Relaxed structures: CdZn4S4Se

Films of CdZn4S4Se with (100) faces were cut to different thicknesses. Each has the bulk's composition, and bare surfaces. Indices refer to the conventional cell of the ordered crystal (I-4m2). The in-plane lattice was held at the bulk's, and all atoms relaxed.

CdZn4S4Se (I-4m2), relaxed in PBEsol:
{"group": "I-4m2", "cell": {"a": 3.882, "c": 27.666}, "sites": [["Cd", "2b", 0, 0, 0.5], ["S", "4f", 0, 0.5, 0.0571], ["S", "4f", 0, 0.5, 0.6507], ["Se", "2c", 0, 0.5, 0.25], ["Zn", "4e", 0, 0, 0.1037], ["Zn", "4e", 0, 0, 0.3023]]}

CdZn4S4Se (I-4m2), relaxed in r2SCAN+D4:
{"group": "I-4m2", "cell": {"a": 3.891, "c": 27.774}, "sites": [["Cd", "2b", 0, 0, 0.5], ["S", "4f", 0, 0.5, 0.0574], ["S", "4f", 0, 0.5, 0.6509], ["Se", "2c", 0, 0.5, 0.25], ["Zn", "4e", 0, 0, 0.1039], ["Zn", "4e", 0, 0, 0.3022]]}

The (100) surface of CdZn4S4Se (I-4m2), 5.8 Å film, relaxed in HSE06:
30
Lattice="3.9307 0 0 0 27.9828 0 0 0 16.8818" pbc="T T F"
Se 0 7.001 6.287
S 0 12.308 6.313
S 0 1.6 6.381
S 0 18.117 6.426
S 0 23.751 6.413
Cd 1.965 0.218 6.782
Zn 1.965 11.264 6.825
Zn 1.965 22.671 6.829
Zn 1.965 5.796 6.866
Zn 1.965 17.046 6.87
Zn 0 2.745 8.441
S 1.965 4.109 8.441
Zn 0 8.238 8.441
S 1.965 9.602 8.441
Cd 0 13.721 8.441
S 1.965 15.345 8.441
Zn 0 19.343 8.441
Se 1.965 20.847 8.441
Zn 0 24.96 8.441
S 1.965 26.31 8.441
Zn 1.965 5.796 10.016
Zn 1.965 17.046 10.012
Cd 1.965 0.218 10.099
Zn 1.965 11.264 10.057
Zn 1.965 22.671 10.053
S 0 1.6 10.501
S 0 18.117 10.455
S 0 23.751 10.469
Se 0 7.001 10.594
S 0 12.308 10.569

The (100) surface of CdZn4S4Se (I-4m2), 5.8 Å film, relaxed in PBEsol:
30
Lattice="3.8816 0 0 0 27.6661 0 0 0 16.8818" pbc="T T F"
Se 0 6.939 6.295
S 0 12.17 6.307
S 0 1.608 6.387
S 0 17.914 6.429
S 0 23.484 6.42
Cd 1.941 0.227 6.84
Zn 1.941 5.751 6.917
Zn 1.941 11.15 6.872
Zn 1.941 16.858 6.917
Zn 1.941 22.419 6.881
Zn 0 2.706 8.441
S 1.941 4.055 8.441
Zn 0 8.132 8.441
S 1.941 9.481 8.441
Cd 0 13.532 8.441
S 1.941 15.152 8.441
Zn 0 19.09 8.441
Se 1.941 20.584 8.441
Zn 0 24.65 8.441
S 1.941 25.985 8.441
Cd 1.941 0.227 10.042
Zn 1.941 5.751 9.965
Zn 1.941 11.15 10.01
Zn 1.941 16.858 9.965
Zn 1.941 22.419 10.001
S 0 1.608 10.495
S 0 17.914 10.453
S 0 23.484 10.462
Se 0 6.939 10.587
S 0 12.17 10.575

The (100) surface of CdZn4S4Se (I-4m2), 5.8 Å film, relaxed in r2SCAN:
30
Lattice="3.9061 0 0 0 27.8733 0 0 0 16.8818" pbc="T T F"
Se 0 6.982 6.293
S 0 12.242 6.305
S 0 1.622 6.387
S 0 18.045 6.432
S 0 23.65 6.42
Cd 1.953 0.225 6.81
Zn 1.953 11.218 6.847
Zn 1.953 5.791 6.893
Zn 1.953 16.987 6.898
Zn 1.953 22.583 6.859
Zn 0 2.746 8.441
S 1.953 4.102 8.441
Zn 0 8.201 8.441
S 1.953 9.556 8.441
Cd 0 13.643 8.441
S 1.953 15.282 8.441
Zn 0 19.254 8.441
Se 1.953 20.753 8.441
Zn 0 24.844 8.441
S 1.953 26.185 8.441
Zn 1.953 5.791 9.989
Zn 1.953 11.218 10.035
Zn 1.953 16.987 9.984
Zn 1.953 22.583 10.023
Cd 1.953 0.225 10.072
S 0 18.045 10.45
S 0 1.622 10.495
S 0 23.65 10.462
Se 0 6.982 10.588
S 0 12.242 10.576

The (100) surface of CdZn4S4Se (I-4m2), 5.8 Å film, relaxed in r2SCAN+D4:
30
Lattice="3.8909 0 0 0 27.7749 0 0 0 16.8818" pbc="T T F"
Se 0 6.965 6.29
S 0 12.201 6.3
S 0 1.626 6.384
S 0 17.984 6.43
S 0 23.573 6.417
Cd 1.945 0.223 6.809
Zn 1.945 11.174 6.844
Zn 1.945 5.771 6.892
Zn 1.945 16.921 6.898
Zn 1.945 22.501 6.858
Zn 0 2.736 8.441
S 1.945 4.091 8.441
Zn 0 8.168 8.441
S 1.945 9.522 8.441
Cd 0 13.584 8.441
S 1.945 15.223 8.441
Zn 0 19.18 8.441
Se 1.945 20.679 8.441
Zn 0 24.754 8.441
S 1.945 26.094 8.441
Zn 1.945 5.771 9.99
Zn 1.945 11.174 10.037
Zn 1.945 16.921 9.984
Zn 1.945 22.501 10.024
Cd 1.945 0.223 10.072
S 0 1.626 10.498
S 0 17.984 10.452
S 0 23.573 10.465
Se 0 6.965 10.592
S 0 12.201 10.582

The (100) surface of CdZn4S4Se (I-4m2), 7.8 Å film, relaxed in HSE06:
40
Lattice="3.9307 0 0 0 27.9828 0 0 0 18.8227" pbc="T T F"
S 0 17.999 6.23
S 0 23.826 6.188
S 0 12.157 6.342
S 0 1.755 6.4
Se 0 7.008 6.482
Zn 1.965 22.77 6.67
Zn 1.965 17.012 6.849
Cd 1.965 0.392 6.903
Zn 1.965 11.2 7.021
Zn 1.965 5.862 7.193
Zn 0 19.421 8.059
Cd 0 13.782 8.247
Se 1.965 20.896 8.189
Zn 0 25.056 8.16
Zn 0 2.842 8.433
S 1.965 26.37 8.359
Zn 0 8.315 8.539
S 1.965 15.371 8.457
S 1.965 4.157 8.716
S 1.965 9.646 8.713
S 0 18.148 10.107
S 0 23.638 10.11
Zn 1.965 22.307 10.284
S 0 1.38 10.366
Zn 1.965 16.833 10.389
S 0 12.379 10.464
Se 0 6.905 10.634
Cd 1.965 27.774 10.576
Zn 1.965 11.064 10.663
Zn 1.965 5.43 10.764
Zn 0 19.853 11.63
Zn 0 25.192 11.801
Cd 0 14.384 11.92
Zn 0 3.02 11.973
Zn 0 8.778 12.153
Se 1.965 20.999 12.34
S 1.965 15.746 12.423
S 1.965 26.148 12.48
S 1.965 4.008 12.593
S 1.965 9.835 12.635

The (100) surface of CdZn4S4Se (I-4m2), 7.8 Å film, relaxed in PBEsol:
40
Lattice="3.8816 0 0 0 27.6661 0 0 0 18.8227" pbc="T T F"
S 0 17.792 6.235
S 0 23.57 6.193
S 0 1.769 6.422
S 0 12.004 6.358
Se 0 6.94 6.514
Zn 1.941 22.529 6.714
Zn 1.941 16.828 6.898
Cd 1.941 0.413 6.981
Zn 1.941 11.08 7.087
Zn 1.941 5.815 7.264
Zn 0 19.185 8.058
Se 1.941 20.65 8.187
Zn 0 24.757 8.162
Cd 0 13.603 8.262
S 1.941 26.055 8.368
Zn 0 2.809 8.455
S 1.941 15.192 8.473
Zn 0 8.208 8.57
S 1.941 4.106 8.745
S 1.941 9.524 8.744
S 0 17.939 10.078
S 0 23.357 10.079
S 0 1.358 10.35
Zn 1.941 22.041 10.253
Zn 1.941 16.642 10.368
S 0 12.222 10.454
Se 0 6.817 10.635
Cd 1.941 27.436 10.561
Zn 1.941 10.924 10.66
Zn 1.941 5.351 10.764
Zn 0 19.648 11.559
Zn 0 24.913 11.736
Cd 0 14.246 11.842
Zn 0 2.995 11.925
Zn 0 8.696 12.109
Se 1.941 20.773 12.308
S 1.941 15.602 12.4
S 1.941 25.837 12.464
S 1.941 3.959 12.588
S 1.941 9.736 12.63

The (100) surface of CdZn4S4Se (I-4m2), 7.8 Å film, relaxed in r2SCAN:
40
Lattice="3.9061 0 0 0 27.8733 0 0 0 18.8227" pbc="T T F"
S 0 17.924 6.241
S 0 23.734 6.192
S 0 12.079 6.346
S 0 1.785 6.409
Se 0 6.987 6.505
Zn 1.953 22.691 6.692
Cd 1.953 0.411 6.945
Zn 1.953 16.954 6.883
Zn 1.953 11.146 7.053
Zn 1.953 5.853 7.228
Zn 0 19.34 8.06
Cd 0 13.71 8.247
Se 1.953 20.81 8.18
Zn 0 24.946 8.16
Zn 0 2.842 8.441
S 1.953 26.251 8.359
S 1.953 15.315 8.471
Zn 0 8.273 8.56
S 1.953 4.148 8.728
S 1.953 9.598 8.73
S 0 18.085 10.095
S 0 23.535 10.092
Zn 1.953 22.21 10.262
S 0 1.378 10.352
Zn 1.953 16.778 10.382
S 0 12.315 10.464
Se 0 6.873 10.643
Cd 1.953 27.646 10.576
Zn 1.953 11.009 10.663
Zn 1.953 5.403 10.763
Zn 0 19.79 11.595
Zn 0 25.083 11.77
Zn 0 3.018 11.94
Cd 0 14.348 11.877
Zn 0 8.755 12.13
Se 1.953 20.923 12.318
S 1.953 15.721 12.414
S 1.953 26.016 12.477
S 1.953 3.987 12.581
S 1.953 9.797 12.63

The (100) surface of CdZn4S4Se (I-4m2), 7.8 Å film, relaxed in r2SCAN+D4:
40
Lattice="3.8909 0 0 0 27.7749 0 0 0 18.8227" pbc="T T F"
S 0 17.863 6.247
S 0 23.654 6.197
S 0 12.04 6.34
S 0 1.782 6.402
Se 0 6.967 6.495
Zn 1.945 22.61 6.703
Zn 1.945 16.893 6.895
Cd 1.945 0.407 6.951
Zn 1.945 11.106 7.052
Zn 1.945 5.832 7.224
Zn 0 19.269 8.068
Cd 0 13.658 8.246
Se 1.945 20.737 8.193
Zn 0 24.855 8.166
Zn 0 2.831 8.434
S 1.945 26.157 8.367
S 1.945 15.26 8.482
Zn 0 8.242 8.553
S 1.945 4.134 8.725
S 1.945 9.564 8.728
S 0 18.021 10.098
S 0 23.452 10.094
S 0 1.372 10.34
Zn 1.945 22.13 10.269
Zn 1.945 16.718 10.388
S 0 12.27 10.456
Se 0 6.85 10.63
Cd 1.945 27.546 10.576
Zn 1.945 10.967 10.657
Zn 1.945 5.382 10.755
Zn 0 19.719 11.599
Zn 0 24.994 11.771
Zn 0 3.006 11.928
Cd 0 14.294 11.872
Zn 0 8.722 12.12
Se 1.945 20.854 12.328
S 1.945 15.67 12.42
S 1.945 25.928 12.483
S 1.945 3.976 12.576
S 1.945 9.766 12.626
